Relaxed structures from a DFT study of Mg on Hf's site in HfO2 (Pca21)

They can include metastable forms and reference structures, such as a clean host or a free molecule. Learned potentials proposed many of the starting structures, and made any amorphous part.

A periodic cell (Hf31MgO64, charge -2), relaxed in r2SCAN:
96
Lattice="10.4923 0 0 5.2462 -10.0601 0 5.2462 0 -10.1175" pbc="T T T"
Hf 13.265 -6.229 -10.116
Hf 18.578 -6.234 -10.116
Hf 15.917 -3.869 -10.102
Hf 10.657 -3.839 -10.112
Hf 13.306 -1.153 -10.115
Mg 10.678 -8.825 -10.034
O 14.513 -9.87 -8.864
O 19.739 -9.873 -8.86
O 11.914 -5.211 -8.85
O 11.881 -0.205 -8.867
O 17.155 -5.228 -8.844
O 9.29 -4.838 -8.848
O 14.537 -4.84 -8.841
O 6.67 -0.223 -8.81
O 16.446 -7.9 -8.303
O 8.568 -7.189 -8.282
O 13.832 -7.21 -8.314
O 5.947 -2.862 -8.299
O 11.2 -2.858 -8.296
O 8.577 -2.186 -8.304
O 13.827 -2.184 -8.301
O 11.225 -7.86 -8.179
Hf 12.905 -8.885 -7.592
Hf 18.211 -8.909 -7.622
Hf 10.324 -6.213 -7.571
Hf 15.571 -6.21 -7.592
Hf 7.692 -3.859 -7.585
Hf 12.949 -3.856 -7.582
Hf 10.302 -1.171 -7.603
Hf 5.078 -1.132 -7.624
O 9.088 -9.861 -6.324
O 14.33 -9.877 -6.336
O 6.446 -5.22 -6.315
O 11.702 -5.217 -6.312
O 9.066 -4.835 -6.305
O 14.325 -4.841 -6.317
O 6.45 -0.192 -6.301
O 11.716 -0.2 -6.348
O 7.182 -7.891 -5.794
O 15.043 -7.204 -5.787
O 7.17 -2.857 -5.773
O 12.419 -2.86 -5.766
O 4.548 -2.172 -5.777
O 9.799 -2.174 -5.786
O 12.44 -7.905 -5.722
O 9.804 -7.188 -5.743
Hf 15.929 -8.894 -5.082
Hf 8.055 -1.172 -5.053
Hf 13.305 -1.17 -5.058
Hf 10.675 -8.882 -5.043
Hf 8.041 -6.215 -5.041
Hf 13.304 -6.208 -5.043
Hf 5.422 -3.853 -5.044
Hf 10.667 -3.85 -5.041
O 9.296 -9.885 -3.796
O 14.55 -9.867 -3.817
O 6.691 -5.197 -3.789
O 11.918 -5.218 -3.789
O 14.547 -4.855 -3.779
O 9.303 -4.848 -3.783
O 6.679 -0.191 -3.782
O 11.908 -0.18 -3.821
O 5.948 -7.873 -3.295
O 8.582 -2.188 -3.275
O 11.186 -7.896 -3.23
O 8.576 -7.211 -3.247
O 13.809 -7.206 -3.248
O 11.194 -2.854 -3.236
O 5.947 -2.847 -3.246
O 3.323 -2.176 -3.248
Hf 7.648 -8.883 -2.486
Hf 12.958 -8.899 -2.511
Hf 5.065 -6.246 -2.468
Hf 10.316 -6.214 -2.518
Hf 12.938 -3.854 -2.513
Hf 7.701 -3.845 -2.516
Hf 5.069 -1.167 -2.517
Hf 10.331 -1.14 -2.491
O 14.246 -9.97 -1.334
O 9.082 -9.85 -1.267
O 6.438 -5.188 -1.261
O 11.701 -5.227 -1.264
O 9.062 -4.854 -1.26
O 3.826 -4.809 -1.255
O 1.259 -0.247 -1.292
O 6.421 -0.181 -1.262
O 7.174 -7.843 -0.773
O 12.405 -7.902 -0.706
O 4.505 -7.186 -0.742
O 9.803 -7.19 -0.707
O 1.925 -2.876 -0.697
O 7.156 -2.841 -0.722
O 4.529 -2.157 -0.715
O 9.789 -2.204 -0.714
Hf 10.653 -8.888 0
Hf 2.748 -1.136 -0.008

A periodic cell (Hf31MgO64), relaxed in r2SCAN:
96
Lattice="10.4923 0 0 5.2462 -10.0601 0 5.2462 0 -10.1175" pbc="T T T"
Hf 13.301 -6.088 -10.074
Hf 10.647 -3.847 -10.097
Hf 15.886 -3.81 -10.089
Hf 13.277 -1.144 -10.106
Hf 18.386 -6.135 -10.008
Mg 10.667 -9.122 -9.928
O 14.525 -9.869 -8.878
O 11.871 -0.178 -8.87
O 19.721 -9.915 -8.831
O 11.883 -5.209 -8.835
O 17.111 -5.184 -8.803
O 9.25 -4.825 -8.844
O 14.511 -4.836 -8.835
O 6.672 -0.235 -8.81
O 16.468 -7.843 -8.36
O 8.612 -7.218 -8.384
O 13.819 -7.207 -8.338
O 5.939 -2.856 -8.277
O 11.189 -2.855 -8.314
O 8.575 -2.168 -8.302
O 13.811 -2.199 -8.292
O 11.211 -7.898 -8.143
Hf 12.901 -8.877 -7.579
Hf 18.217 -8.912 -7.63
Hf 10.321 -6.226 -7.564
Hf 15.542 -6.211 -7.554
Hf 5.066 -1.15 -7.589
Hf 10.302 -1.169 -7.598
Hf 7.701 -3.818 -7.541
Hf 12.922 -3.843 -7.547
O 11.719 -0.201 -6.36
O 9.081 -9.863 -6.312
O 14.331 -9.878 -6.345
O 6.428 -5.208 -6.306
O 11.682 -5.224 -6.286
O 9.052 -4.855 -6.3
O 14.299 -4.852 -6.303
O 6.451 -0.19 -6.295
O 7.165 -7.878 -5.861
O 9.778 -7.198 -5.751
O 15.02 -7.206 -5.789
O 12.394 -2.863 -5.76
O 7.161 -2.846 -5.754
O 4.528 -2.171 -5.777
O 9.784 -2.183 -5.786
O 12.44 -7.911 -5.69
Hf 15.918 -8.902 -5.11
Hf 5.409 -3.836 -5.058
Hf 8.05 -1.154 -5.051
Hf 13.292 -1.186 -5.071
Hf 10.668 -8.881 -5.045
Hf 8.03 -6.231 -5.05
Hf 13.283 -6.209 -5.009
Hf 10.65 -3.851 -5.019
O 9.266 -9.88 -3.792
O 14.544 -9.855 -3.821
O 6.67 -5.196 -3.793
O 9.282 -4.853 -3.773
O 14.54 -4.819 -3.777
O 6.657 -0.193 -3.782
O 11.893 -0.199 -3.841
O 11.919 -5.222 -3.749
O 6.026 -7.862 -3.399
O 5.949 -2.839 -3.251
O 8.594 -2.169 -3.265
O 11.198 -7.878 -3.224
O 8.571 -7.224 -3.247
O 13.899 -7.21 -3.193
O 11.205 -2.867 -3.203
O 3.312 -2.183 -3.244
Hf 7.662 -8.958 -2.589
Hf 5.186 -6.189 -2.611
Hf 12.96 -8.895 -2.533
Hf 10.292 -6.211 -2.521
Hf 12.941 -3.866 -2.486
Hf 7.697 -3.812 -2.521
Hf 5.063 -1.171 -2.522
Hf 10.318 -1.131 -2.495
O 14.244 -9.944 -1.319
O 9.044 -9.835 -1.26
O 6.46 -5.138 -1.276
O 1.264 -0.213 -1.296
O 6.398 -0.151 -1.261
O 11.64 -5.22 -1.217
O 3.835 -5.092 -1.238
O 9.067 -4.8 -1.244
O 6.918 -7.697 -0.828
O 5.418 -7.445 -0.848
O 4.498 -2.212 -0.756
O 12.486 -7.856 -0.718
O 9.671 -7.224 -0.73
O 1.943 -2.911 -0.67
O 7.147 -2.822 -0.719
O 9.797 -2.153 -0.7
Hf 10.642 -8.883 0
Hf 2.756 -1.145 -0.002

A periodic cell (Hf31MgO64, charge +2, atomic moments summing to 1.7 μB), relaxed in r2SCAN:
96
Lattice="10.4923 0 0 5.2462 -10.0601 0 5.2462 0 -10.1175" pbc="T T T"
Hf 15.941 -8.947 -10.074
Hf 13.246 -6.133 -10.108
O 14.505 -4.834 -8.856
O 12.136 -0.053 -8.859
O 5.293 -0.037 -8.877
O 14.555 -9.914 -8.818
O 17.163 -5.278 -8.84
O 11.874 -5.19 -8.839
O 9.268 -4.856 -8.845
O 6.746 -0.263 -8.733
O 11.307 -7.814 -8.365
O 8.67 -7.322 -8.359
O 5.945 -2.951 -8.355
O 11.242 -2.775 -8.383
O 8.575 -2.208 -8.361
O 16.38 -7.86 -8.27
O 13.737 -7.2 -8.314
O 13.897 -2.103 -8.28
Hf 15.544 -6.16 -7.566
Hf 10.29 -6.141 -7.561
Hf 7.679 -3.867 -7.616
Hf 12.931 -3.805 -7.584
Hf 13.004 -8.856 -7.464
Hf 10.279 -1.224 -7.531
Hf 18.096 -8.776 -7.437
Hf 5.218 -1.425 -7.295
O 9.027 -9.944 -6.467
O 6.444 -5.206 -6.308
O 11.672 -5.175 -6.323
O 9.044 -4.833 -6.316
O 14.301 -4.812 -6.321
O 6.43 -0.098 -6.255
O 11.608 -0.146 -6.307
O 14.286 -9.887 -6.246
O 6.973 -2.696 -5.952
O 12.38 -7.834 -5.772
O 9.739 -7.221 -5.838
O 14.988 -7.2 -5.797
O 12.334 -2.803 -5.825
O 9.689 -2.216 -5.813
O 7.1 -7.86 -5.698
O 4.436 -2.224 -5.619
Hf 13.211 -1.141 -5.062
Hf 15.838 -8.869 -4.988
Hf 10.643 -8.837 -5.021
Hf 8.036 -6.186 -5.02
Hf 13.267 -6.177 -5.04
Hf 5.397 -3.909 -5.001
Hf 10.644 -3.835 -5.026
Hf 8.005 -1.183 -4.996
O 9.252 -9.868 -3.857
O 6.657 -5.206 -3.789
O 11.882 -5.202 -3.795
O 9.275 -4.854 -3.796
O 14.503 -4.846 -3.78
O 6.643 -0.179 -3.756
O 11.869 -0.168 -3.799
O 14.506 -9.88 -3.717
O 8.61 -7.223 -3.283
O 13.808 -7.228 -3.275
O 5.96 -2.851 -3.269
O 11.182 -2.83 -3.254
O 8.566 -2.207 -3.282
O 5.949 -7.881 -3.223
O 11.204 -7.89 -3.244
O 3.281 -2.135 -3.21
Hf 5.064 -1.159 -2.562
Hf 7.699 -8.909 -2.547
Hf 12.958 -8.914 -2.474
Hf 5.041 -6.222 -2.51
Hf 10.327 -6.212 -2.541
Hf 7.698 -3.86 -2.525
Hf 12.923 -3.831 -2.521
Hf 10.333 -1.153 -2.437
O 9.12 -9.837 -1.28
O 6.419 -5.207 -1.258
O 11.692 -5.248 -1.266
O 9.062 -4.885 -1.278
O 3.811 -4.814 -1.255
O 1.297 -0.224 -1.263
O 14.254 -9.938 -1.16
O 6.428 -0.23 -1.236
O 7.228 -7.789 -0.821
O 4.478 -7.206 -0.793
O 9.75 -2.26 -0.76
O 4.528 -2.178 -0.77
O 12.348 -7.851 -0.731
O 9.774 -7.246 -0.697
O 1.9 -2.88 -0.716
O 7.14 -2.889 -0.739
Mg 5.504 -8.757 -0.216
Hf 2.831 -1.194 -0.087
Hf 13.305 -6.205 -0.011
Hf 5.378 -3.856 -0.017
Hf 10.663 -3.893 -0.018
Hf 8.027 -1.283 -0.006

A periodic cell (Hf31MgO64, charge -1, atomic moments summing to 0.8 μB), relaxed in r2SCAN:
96
Lattice="10.4923 0 0 5.2462 -10.0601 0 5.2462 0 -10.1175" pbc="T T T"
Hf 15.897 -8.904 -10.108
Hf 13.278 -6.187 -10.091
Hf 18.532 -6.172 -10.074
Hf 15.91 -3.854 -10.097
Hf 10.657 -3.832 -10.107
Hf 13.304 -1.154 -10.112
Mg 10.715 -8.917 -9.969
O 14.521 -9.873 -8.868
O 19.74 -9.883 -8.862
O 9.297 -4.847 -8.854
O 11.882 -0.196 -8.874
O 11.92 -5.203 -8.841
O 17.161 -5.216 -8.836
O 14.542 -4.849 -8.84
O 6.672 -0.222 -8.809
O 16.458 -7.89 -8.315
O 8.578 -7.185 -8.296
O 13.836 -7.209 -8.311
O 5.953 -2.859 -8.298
O 11.204 -2.854 -8.302
O 8.584 -2.186 -8.305
O 13.831 -2.188 -8.303
O 11.222 -7.871 -8.188
Hf 12.91 -8.881 -7.588
Hf 18.221 -8.904 -7.626
Hf 10.332 -6.22 -7.561
Hf 15.573 -6.219 -7.575
Hf 7.7 -3.845 -7.568
Hf 12.949 -3.848 -7.568
Hf 10.309 -1.172 -7.599
Hf 5.08 -1.133 -7.62
O 11.721 -0.198 -6.355
O 9.09 -9.86 -6.325
O 14.335 -9.877 -6.341
O 6.444 -5.215 -6.315
O 11.702 -5.218 -6.302
O 9.069 -4.841 -6.308
O 14.319 -4.846 -6.315
O 6.453 -0.188 -6.304
O 7.174 -7.889 -5.8
O 15.035 -7.202 -5.775
O 7.165 -2.854 -5.77
O 12.41 -2.859 -5.762
O 4.538 -2.169 -5.78
O 9.795 -2.175 -5.787
O 12.434 -7.908 -5.712
O 9.796 -7.191 -5.741
Hf 15.924 -8.899 -5.09
Hf 5.417 -3.841 -5.059
Hf 8.053 -1.171 -5.058
Hf 13.299 -1.17 -5.063
Hf 10.665 -8.886 -5.043
Hf 8.038 -6.219 -5.044
Hf 13.289 -6.206 -5.038
Hf 10.66 -3.848 -5.033
O 9.281 -9.884 -3.793
O 14.539 -9.863 -3.823
O 6.674 -5.201 -3.79
O 11.912 -5.22 -3.777
O 9.295 -4.853 -3.782
O 14.542 -4.846 -3.794
O 6.667 -0.199 -3.789
O 11.903 -0.175 -3.826
O 5.957 -7.871 -3.296
O 8.581 -2.193 -3.279
O 11.195 -7.895 -3.229
O 8.573 -7.213 -3.243
O 13.833 -7.198 -3.216
O 11.196 -2.856 -3.228
O 5.942 -2.85 -3.245
O 3.32 -2.181 -3.247
Hf 5.096 -6.205 -2.554
Hf 7.651 -8.898 -2.508
Hf 12.959 -8.912 -2.54
Hf 10.311 -6.218 -2.521
Hf 12.933 -3.854 -2.506
Hf 7.697 -3.839 -2.52
Hf 5.063 -1.17 -2.518
Hf 10.327 -1.137 -2.49
O 14.234 -9.977 -1.343
O 9.064 -9.843 -1.259
O 6.415 -5.213 -1.25
O 3.827 -4.869 -1.258
O 9.053 -4.851 -1.255
O 1.256 -0.241 -1.292
O 6.413 -0.159 -1.27
O 11.682 -5.228 -1.247
O 12.468 -7.866 -0.711
O 7.116 -7.82 -0.748
O 4.546 -7.3 -0.749
O 9.783 -7.215 -0.707
O 1.927 -2.886 -0.691
O 7.152 -2.845 -0.726
O 4.524 -2.165 -0.723
O 9.789 -2.198 -0.714
Hf 2.745 -1.14 -0.006

A periodic cell (Hf31MgO64, charge +1, atomic moments summing to 0.9 μB), relaxed in r2SCAN:
96
Lattice="10.4923 0 0 5.2462 -10.0601 0 5.2462 0 -10.1175" pbc="T T T"
Hf 13.299 -6.08 -10.086
Hf 10.649 -3.841 -10.096
Hf 15.886 -3.802 -10.085
Hf 13.278 -1.143 -10.102
Hf 18.384 -6.132 -10.01
Mg 10.654 -9.135 -9.945
O 14.523 -9.861 -8.874
O 11.866 -0.174 -8.872
O 19.72 -9.907 -8.824
O 11.883 -5.214 -8.833
O 17.111 -5.184 -8.8
O 9.247 -4.82 -8.846
O 14.507 -4.841 -8.838
O 6.664 -0.23 -8.812
O 16.465 -7.828 -8.366
O 8.62 -7.221 -8.38
O 13.809 -7.222 -8.345
O 5.938 -2.853 -8.277
O 11.19 -2.855 -8.315
O 8.577 -2.161 -8.304
O 13.813 -2.199 -8.299
O 11.226 -7.876 -8.17
Hf 12.913 -8.908 -7.573
Hf 18.217 -8.921 -7.626
Hf 10.317 -6.189 -7.563
Hf 5.061 -1.153 -7.587
Hf 10.306 -1.172 -7.599
Hf 15.545 -6.192 -7.548
Hf 7.698 -3.806 -7.545
Hf 12.921 -3.837 -7.549
O 11.718 -0.196 -6.361
O 9.079 -9.861 -6.307
O 14.334 -9.879 -6.341
O 6.43 -5.203 -6.305
O 11.683 -5.22 -6.283
O 9.055 -4.846 -6.305
O 14.298 -4.849 -6.307
O 6.449 -0.186 -6.3
O 7.155 -7.868 -5.864
O 9.775 -7.205 -5.772
O 15.013 -7.206 -5.794
O 12.391 -2.859 -5.764
O 7.158 -2.84 -5.757
O 4.524 -2.171 -5.78
O 9.783 -2.181 -5.786
O 12.431 -7.905 -5.701
Hf 15.913 -8.904 -5.119
Hf 8.029 -6.219 -5.065
Hf 5.407 -3.83 -5.056
Hf 13.29 -1.187 -5.067
Hf 10.666 -8.885 -5.048
Hf 13.28 -6.202 -5.019
Hf 10.653 -3.843 -5.014
Hf 8.05 -1.155 -5.047
O 9.268 -9.879 -3.787
O 14.547 -9.848 -3.816
O 6.675 -5.198 -3.793
O 9.28 -4.854 -3.777
O 14.539 -4.819 -3.779
O 6.656 -0.188 -3.783
O 11.889 -0.193 -3.842
O 11.922 -5.228 -3.743
O 6.037 -7.846 -3.403
O 8.579 -7.242 -3.272
O 5.951 -2.84 -3.254
O 8.596 -2.162 -3.265
O 11.198 -7.866 -3.228
O 13.913 -7.222 -3.198
O 11.207 -2.866 -3.202
O 3.314 -2.182 -3.247
Hf 7.669 -8.978 -2.581
Hf 5.188 -6.164 -2.604
Hf 12.963 -8.909 -2.525
Hf 10.298 -6.188 -2.516
Hf 12.944 -3.861 -2.486
Hf 7.699 -3.803 -2.522
Hf 5.066 -1.175 -2.523
Hf 10.322 -1.132 -2.494
O 14.252 -9.936 -1.31
O 9.052 -9.839 -1.257
O 6.461 -5.132 -1.274
O 1.272 -0.215 -1.297
O 6.404 -0.149 -1.264
O 11.639 -5.216 -1.213
O 3.834 -5.094 -1.238
O 9.068 -4.797 -1.248
O 6.932 -7.691 -0.85
O 5.446 -7.462 -0.872
O 4.496 -2.212 -0.759
O 12.484 -7.85 -0.723
O 9.666 -7.224 -0.736
O 1.941 -2.911 -0.669
O 7.146 -2.816 -0.722
O 9.795 -2.151 -0.702
Hf 10.64 -8.881 -0.006
Hf 2.755 -1.149 -0.002

A periodic cell (Hf63MgO128, charge -2), relaxed in r2SCAN:
192
Lattice="0 10.0601 10.1175 0 10.0601 -10.1175 -10.4923 10.0601 0" pbc="T T T"
O -1.254 10.251 -8.866
O -3.842 14.908 -8.851
O -6.456 15.274 -8.856
O -9.072 19.904 -8.814
O -1.934 12.937 -8.274
O -7.163 17.937 -8.294
Hf -0.173 8.935 -7.633
Hf -2.775 11.214 -7.616
Hf -5.417 13.912 -7.588
Hf -8.052 16.274 -7.576
O -1.407 10.258 -6.324
O -4.046 14.902 -6.323
O -6.667 15.272 -6.323
O -9.292 19.928 -6.304
O -0.707 7.888 -5.771
O -3.319 12.229 -5.77
O -5.946 12.912 -5.779
O -8.574 17.259 -5.765
O -3.338 17.267 -5.784
O -5.958 17.947 -5.773
O -0.698 12.936 -5.735
O -8.553 22.277 -5.714
Hf -2.437 8.885 -5.063
Hf -5.065 11.229 -5.059
Hf -2.453 13.913 -5.051
Hf -5.075 16.266 -5.054
Hf -7.707 18.951 -5.057
Hf -10.316 21.299 -5.055
Hf -7.701 13.912 -5.045
Hf -10.327 16.264 -5.042
O -1.208 5.204 -3.783
O -3.821 9.874 -3.798
O -6.44 10.231 -3.803
O -1.205 10.247 -3.794
O -9.055 14.918 -3.796
O -3.828 14.909 -3.793
O -6.445 15.278 -3.793
O -1.202 15.272 -3.785
O -9.08 19.933 -3.785
O -3.835 19.928 -3.796
O -6.46 20.31 -3.793
O -9.078 24.967 -3.782
O -7.152 12.91 -3.258
O -1.915 17.925 -3.28
O -1.92 7.887 -3.245
O -4.538 12.233 -3.249
O -1.925 12.919 -3.235
O -9.795 17.271 -3.244
O -4.55 17.267 -3.247
O -7.175 17.947 -3.247
O -9.8 22.289 -3.225
O -7.177 22.984 -3.231
Hf -0.192 3.804 -2.465
Hf -2.798 6.198 -2.523
Hf -5.425 8.886 -2.521
Hf -0.175 8.888 -2.523
Hf -8.087 11.24 -2.475
Hf -2.798 11.232 -2.527
Hf -5.428 13.911 -2.52
Hf -0.18 13.919 -2.518
Hf -8.05 16.259 -2.522
Hf -2.795 16.276 -2.521
Hf -5.432 18.946 -2.524
Hf -8.052 21.297 -2.522
O -1.429 5.252 -1.254
O -4.037 9.874 -1.269
O -1.422 10.25 -1.267
O -6.637 10.267 -1.265
O -9.301 14.929 -1.267
O -4.046 14.903 -1.262
O -6.674 15.272 -1.266
O -1.428 15.27 -1.262
O -9.3 19.939 -1.262
O -4.095 19.944 -1.265
O -1.51 20.205 -1.342
O -6.689 20.303 -1.263
O -9.294 24.958 -1.257
O -8.567 12.276 -0.762
O -0.75 2.869 -0.735
O -3.338 7.215 -0.723
O -5.964 7.889 -0.725
O -0.709 7.898 -0.711
O -3.327 12.23 -0.719
O -5.932 12.928 -0.709
O -0.71 12.917 -0.712
O -8.588 17.275 -0.72
O -3.342 17.267 -0.725
O -5.967 17.94 -0.717
O -0.71 17.922 -0.711
O -8.581 22.295 -0.71
O -3.356 22.286 -0.716
O -5.966 22.978 -0.721
O -8.566 27.298 -0.69
Hf -2.416 3.823 0.004
Hf -5.079 6.212 0.003
Hf -7.743 8.927 -0.004
Hf -2.457 8.889 0.004
Hf -5.082 11.233 0.002
Hf -7.718 13.891 0.002
Hf -2.457 13.914 0.005
Hf -10.332 16.261 0.007
Hf -5.079 16.262 0.005
Hf -7.71 18.943 0.004
Hf -2.442 18.97 0.004
Hf -10.327 21.297 0.004
Hf -5.09 21.297 0.005
Hf -7.703 23.982 0.006
Hf -10.321 26.33 0.02
Mg -10.298 11.303 0.105
O -1.21 5.224 1.27
O -3.836 9.876 1.261
O -6.458 10.247 1.258
O -1.213 10.248 1.259
O -9.077 14.91 1.266
O -3.829 14.905 1.263
O -6.449 15.29 1.276
O -1.212 15.268 1.269
O -9.086 19.934 1.259
O -3.864 19.92 1.258
O -6.469 20.306 1.265
O -9.077 24.955 1.275
O -4.542 7.208 1.809
O -1.922 7.884 1.805
O -4.543 12.237 1.813
O -7.155 12.917 1.81
O -1.923 12.912 1.809
O -9.787 17.269 1.813
O -4.544 17.262 1.816
O -7.17 17.949 1.812
O -1.913 17.934 1.816
O -9.792 22.292 1.809
O -4.543 22.288 1.811
O -7.162 22.971 1.804
O -9.797 27.316 1.823
O -9.766 12.255 1.942
Hf -0.172 3.845 2.547
Hf -2.796 6.193 2.528
Hf -5.438 8.887 2.528
Hf -0.18 8.885 2.529
Hf -8.08 11.235 2.523
Hf -2.805 11.233 2.534
Hf -5.427 13.92 2.531
Hf -0.176 13.915 2.537
Hf -8.046 16.263 2.535
Hf -2.795 16.269 2.537
Hf -5.422 18.947 2.533
Hf -8.045 21.295 2.529
O -1.43 5.228 3.81
O -4.049 9.875 3.79
O -6.666 10.244 3.795
O -1.423 10.24 3.78
O -9.285 14.91 3.807
O -4.047 14.905 3.795
O -6.669 15.279 3.798
O -1.423 15.276 3.799
O -9.287 19.934 3.78
O -4.031 19.927 3.785
O -6.662 20.31 3.789
O -9.302 24.964 3.8
O -0.705 7.886 4.327
O -3.336 12.233 4.336
O -5.952 12.923 4.345
O -0.717 12.909 4.325
O -8.575 17.269 4.348
O -3.329 17.263 4.345
O -5.952 17.945 4.339
O -8.576 22.301 4.318
Hf -2.447 8.881 5.067
Hf -5.08 11.234 5.062
Hf -7.698 13.918 5.076
Hf -2.449 13.911 5.069
Hf -10.324 16.276 5.079
Hf -5.077 16.266 5.063
Hf -7.696 18.957 5.07
Hf -10.32 21.291 5.056
O -1.204 10.249 6.298
O -3.833 14.905 6.32
O -6.451 15.278 6.325
O -9.082 19.948 6.3
O -9.788 22.307 6.829
O -4.563 12.236 6.863
O -1.938 12.906 6.855
O -9.79 17.269 6.884
O -4.544 17.265 6.866
O -7.168 17.945 6.868
Hf -0.166 8.93 7.636
Hf -2.797 11.22 7.603
Hf -5.42 13.918 7.594
Hf -8.052 16.277 7.608
O -4.048 14.909 8.847
O -9.228 19.875 8.829
O -6.668 15.275 8.855

A periodic cell (Hf63MgO128), relaxed in r2SCAN:
192
Lattice="0 10.0601 10.1175 0 10.0601 -10.1175 -10.4923 10.0601 0" pbc="T T T"
O -1.259 10.202 -8.822
O -3.87 14.944 -8.812
O -6.457 15.277 -8.844
O -9.068 19.877 -8.807
O -1.884 12.909 -8.364
O -7.152 17.931 -8.314
Hf -0.173 8.893 -7.588
Hf -2.762 11.209 -7.609
Hf -5.434 13.916 -7.565
Hf -8.044 16.271 -7.579
O -1.411 10.253 -6.305
O -4.052 14.914 -6.311
O -6.674 15.266 -6.312
O -9.287 19.929 -6.297
O -0.711 7.891 -5.768
O -3.327 12.24 -5.796
O -5.951 12.908 -5.781
O -0.713 12.925 -5.757
O -8.569 17.269 -5.771
O -3.333 17.274 -5.76
O -5.957 17.947 -5.774
O -8.552 22.281 -5.711
Hf -5.056 11.233 -5.064
Hf -7.698 13.892 -5.055
Hf -10.317 16.285 -5.069
Hf -7.698 18.964 -5.056
Hf -2.446 8.882 -5.048
Hf -2.46 13.916 -5.046
Hf -5.083 16.27 -5.04
Hf -10.317 21.298 -5.049
O -1.186 5.241 -3.783
O -3.834 9.874 -3.796
O -6.462 10.244 -3.807
O -1.209 10.243 -3.785
O -9.06 14.917 -3.802
O -3.836 14.906 -3.784
O -6.456 15.275 -3.785
O -1.209 15.271 -3.784
O -9.077 19.936 -3.783
O -3.821 19.932 -3.793
O -6.446 20.324 -3.793
O -9.074 24.967 -3.784
O -4.542 12.235 -3.255
O -7.156 12.901 -3.259
O -9.775 17.275 -3.257
O -1.909 17.934 -3.263
O -1.922 7.873 -3.24
O -1.927 12.912 -3.241
O -4.547 17.269 -3.237
O -7.156 17.973 -3.241
O -9.796 22.295 -3.229
O -7.157 22.987 -3.226
Hf -0.055 3.87 -2.615
Hf -8.066 11.168 -2.591
Hf -2.773 6.182 -2.491
Hf -5.419 8.883 -2.533
Hf -0.176 8.885 -2.529
Hf -2.802 11.234 -2.518
Hf -5.435 13.91 -2.527
Hf -0.18 13.917 -2.515
Hf -8.031 16.302 -2.525
Hf -2.796 16.271 -2.523
Hf -5.411 18.966 -2.521
Hf -8.047 21.301 -2.526
O -4.05 9.866 -1.262
O -1.43 10.23 -1.26
O -6.671 10.297 -1.269
O -4.054 14.89 -1.251
O -9.263 14.987 -1.288
O -6.641 15.318 -1.258
O -1.428 15.275 -1.257
O -9.3 19.935 -1.264
O -4.06 19.975 -1.263
O -1.472 20.228 -1.309
O -6.672 20.319 -1.267
O -9.296 24.959 -1.257
O -1.403 4.967 -1.241
O -0.736 7.827 -0.75
O -8.819 12.438 -0.832
O -10.308 12.682 -0.849
O -3.312 7.174 -0.693
O -5.956 7.915 -0.732
O -3.372 12.246 -0.725
O -6.073 12.892 -0.73
O -0.727 12.906 -0.72
O -8.574 17.29 -0.708
O -3.329 17.269 -0.726
O -0.694 17.937 -0.699
O -5.944 17.967 -0.708
O -8.572 22.296 -0.712
O -3.199 22.321 -0.717
O -5.921 22.984 -0.714
O -8.569 27.311 -0.698
Hf -5.117 6.248 0.019
Hf -7.732 8.918 -0.005
Hf -2.465 8.886 0.008
Hf -5.094 11.232 0.004
Hf -2.46 13.918 0.009
Hf -7.664 14.032 0.039
Hf -10.32 16.259 0.021
Hf -5.05 16.29 0.003
Hf -7.692 18.959 0.002
Hf -2.438 18.96 0.014
Hf -10.324 21.297 0.001
Hf -5.06 21.303 0.008
Hf -7.696 23.981 0.005
Hf -10.32 26.321 0.022
Hf -2.587 3.925 0.113
Mg -10.313 10.997 0.188
O -1.237 5.234 1.268
O -3.84 9.884 1.257
O -1.209 10.241 1.252
O -6.466 10.251 1.257
O -9.088 14.915 1.273
O -3.837 14.904 1.277
O -6.46 15.304 1.268
O -1.209 15.26 1.27
O -9.076 19.934 1.251
O -3.847 19.934 1.264
O -6.438 20.322 1.253
O -9.07 24.95 1.27
O -4.539 7.229 1.817
O -1.921 7.9 1.812
O -4.549 12.24 1.811
O -7.163 12.929 1.787
O -1.921 12.907 1.808
O -9.789 17.267 1.805
O -4.538 17.263 1.817
O -1.912 17.913 1.82
O -7.168 17.964 1.829
O -9.789 22.289 1.804
O -4.496 22.335 1.777
O -7.149 22.97 1.8
O -9.795 27.3 1.835
O -9.767 12.224 1.953
Hf -0.165 3.828 2.548
Hf -5.44 8.9 2.538
Hf -0.173 8.891 2.526
Hf -8.077 11.247 2.541
Hf -2.803 11.235 2.533
Hf -5.421 13.917 2.549
Hf -0.169 13.913 2.534
Hf -2.792 16.257 2.547
Hf -5.409 18.95 2.527
Hf -8.034 21.29 2.512
Hf -2.793 6.241 2.573
Hf -8.048 16.281 2.558
O -1.43 5.218 3.809
O -4.039 9.88 3.793
O -1.411 10.245 3.778
O -6.659 10.251 3.798
O -9.287 14.907 3.806
O -4.039 14.894 3.819
O -6.662 15.281 3.797
O -1.419 15.269 3.806
O -9.269 19.92 3.768
O -4.024 19.931 3.786
O -6.647 20.306 3.781
O -9.294 24.962 3.8
O -0.705 7.879 4.323
O -3.316 12.236 4.349
O -5.947 12.92 4.343
O -0.705 12.916 4.333
O -8.577 17.261 4.346
O -3.327 17.261 4.35
O -5.939 17.942 4.344
O -8.563 22.292 4.283
Hf -7.681 18.937 5.042
Hf -10.311 21.282 5.019
Hf -2.435 8.89 5.073
Hf -5.066 11.238 5.068
Hf -7.695 13.921 5.079
Hf -2.433 13.908 5.088
Hf -10.33 16.265 5.084
Hf -5.06 16.263 5.079
O -1.184 10.249 6.305
O -6.44 15.278 6.329
O -9.075 19.92 6.279
O -3.801 14.902 6.356
O -9.707 22.315 6.727
O -4.513 12.251 6.872
O -1.828 12.902 6.902
O -9.789 17.268 6.884
O -4.518 17.255 6.895
O -7.156 17.945 6.863
Hf -0.164 8.914 7.637
Hf -2.756 11.222 7.589
Hf -5.414 13.918 7.598
Hf -8.055 16.275 7.605
O -9.217 19.924 8.821
O -4.076 14.927 8.889
O -6.675 15.284 8.861
